Relaxed structures: YGe3

Superlattices of YGe3 and YSi3 were built with (001) interfaces. Each has n planes of Ge and then n of Si, and n was varied. Each stands free: its atoms and lattice relaxed, so the two kinds of layer share one in-plane lattice. The two pure crystals are given unstrained, in the same structure.

YGe3 (Cmcm), relaxed in HISS:
{"group": "Cmcm", "cell": {"a": 4.013, "b": 20.976, "c": 3.876}, "sites": [["Ge", "4c", 0, 0.1927, 0.75], ["Ge", "4c", 0, 0.3096, 0.75], ["Ge", "4c", 0, 0.4623, 0.25], ["Y", "4c", 0, 0.0837, 0.25]]}

Y2Si3Ge3 (Amm2), 1 + 1 superlattice, relaxed in HISS:
{"group": "Amm2", "cell": {"a": 3.803, "b": 3.927, "c": 20.92}, "sites": [["Ge", "2a", 0, 0, 0.1928], ["Ge", "2a", 0, 0, 0.3094], ["Ge", "2a", 0, 0, 0.5353], ["Si", "2b", 0.5, 0, 0.4642], ["Si", "2b", 0.5, 0, 0.6928], ["Si", "2b", 0.5, 0, 0.8052], ["Y", "2a", 0, 0, 0.9154], ["Y", "2b", 0.5, 0, 0.0848]]}

Y2Si3Ge3 (C2/m), 2 + 2 superlattice, relaxed in HSE06:
{"group": "C2/m", "cell": {"a": 20.884, "b": 3.947, "c": 7.632, "beta": 90.01}, "sites": [["Ge", "4i", 0.0382, 0.5, 0.8736], ["Ge", "4i", 0.1906, 0.5, 0.1357], ["Ge", "4i", 0.1921, 0, 0.8688], ["Si", "4i", 0.0343, 0.5, 0.3765], ["Si", "4i", 0.1919, 0.5, 0.6117], ["Si", "4i", 0.1948, 0, 0.3817], ["Y", "4i", 0.0836, 0, 0.1288], ["Y", "4i", 0.084, 0, 0.6207]]}

Y2Si3Ge3 (C2/m), 2 + 2 superlattice, relaxed in HISS:
{"group": "C2/m", "cell": {"a": 20.892, "b": 3.935, "c": 7.605, "beta": 90.02}, "sites": [["Ge", "4i", 0.0375, 0.5, 0.3735], ["Ge", "4i", 0.191, 0.5, 0.6359], ["Ge", "4i", 0.1926, 0, 0.3686], ["Si", "4i", 0.0339, 0.5, 0.8766], ["Si", "4i", 0.1922, 0.5, 0.1115], ["Si", "4i", 0.1952, 0, 0.8819], ["Y", "4i", 0.084, 0, 0.6283], ["Y", "4i", 0.0844, 0, 0.1212]]}

YSi3 (Cmcm), relaxed in HISS:
{"group": "Cmcm", "cell": {"a": 3.844, "b": 20.846, "c": 3.735}, "sites": [["Si", "4c", 0, 0.1949, 0.75], ["Si", "4c", 0, 0.3072, 0.75], ["Si", "4c", 0, 0.4665, 0.25], ["Y", "4c", 0, 0.0855, 0.25]]}
